Computed properties of ZrTiVN4 (Cmc21)

ZrTiVN4 was derived from ZrTi2N4 (Cmcm) by replacing 50% of the Ti by V in an ordered pattern.

How was it computed?
Structure relaxed by r2SCAN in our DFT code. Relaxed separately: the hybrid HSE06 (our DFT code), PBEsol (our DFT code) and the machine-learned potential PET-OMat-S.

Computing times, on virtual CPUs of a shared AMD EPYC server
Method | k-points | One run
r2SCAN (our DFT code) | 11×11×3 | 2.3 min on 1 CPU
r2SCAN (VASP) | 11×11×3 | not given
PBEsol (our DFT code) | 11×11×3 | 95 s on 1 CPU
r2SCAN+D3(BJ) (our DFT code) | 11×11×3 | 72 s on 1 CPU
HSE06 (our DFT code) | 10×10×3 | 62 s on 8 CPUs
PET-OMat-S | n/a | under 1 s on 1 CPU
PBEsol+DMFT (w2dynamics) | 12×12×4 | not given
One run is the wall time to compute the 14-atom cell from scratch, at fixed geometry with those k-points, plus any analysis of its bands, orbitals and charges, which differs between methods. DMFT's k-points and times are for primitive cells, which can have fewer atoms, and one run covers its bands and all the iterations of its loop.

HSE06 tends to make a metal's bands too wide and its moments too large, so a GGA is often nearer to measurement. The density of states is a broadened average over interpolated bands, and can be 20% or more from the value at the Fermi level itself.

Where are the atoms?
The crystal is orthorhombic (Cmc21). Its primitive cell in fractional coordinates:
a, b, c = 5.038, 5.038, 9.923 Å; α, β, γ = 90°, 90°, 145.97°
N 0.995 0.005 0.0045
N 0.005 0.995 0.5045
N 0.5472 0.4528 0.2428
N 0.4528 0.5472 0.7428
N 0.7367 0.2633 0.6149
N 0.2757 0.7243 0.3803
N 0.2633 0.7367 0.1149
N 0.7243 0.2757 0.8803
V 0.6182 0.3818 0.0753
V 0.3818 0.6182 0.5753
Ti 0.3625 0.6375 0.9389
Ti 0.6375 0.3625 0.4389
Zr 0.8773 0.1227 0.2432
Zr 0.1227 0.8773 0.7432

What is known of its stability?
At 0 K, PET-OMat-S finds no imaginary vibration in a supercell of 56 atoms.

What does the calculation predict?
Formation energy (eV/atom): r2SCAN gives −1.526, HSE06 gives −1.411, PBEsol gives −1.455, PET-OMat-S gives −1.349
Volume per atom (Å³): r2SCAN gives 10.07, HSE06 gives 9.95, PBEsol gives 9.83, PET-OMat-S gives 10.24
Bulk modulus (GPa): PET-OMat-S gives 186
Density of states within 0.4 eV of E_F (states/eV per atom): r2SCAN gives 0.29, HSE06 gives 0.10, PBEsol gives 0.32

It has no band gap in r2SCAN, and the states at the Fermi level are mainly V d. It has none in HSE06 either. The tight-binding model GFN1-xTB disagrees on the volume per atom, giving 8.73 Å³. Dynamical mean-field theory (PBEsol+DMFT in w2dynamics; U = 5.8 eV and J = 0.64 eV on V d; a static U of 6 eV on N p) describes the paramagnet at 600 K. Such results depend on U and J, and some true Mott insulators stay metals. The paramagnet is a Fermi liquid. It has a mass enhancement of 1.2 and no large unscreened d moment.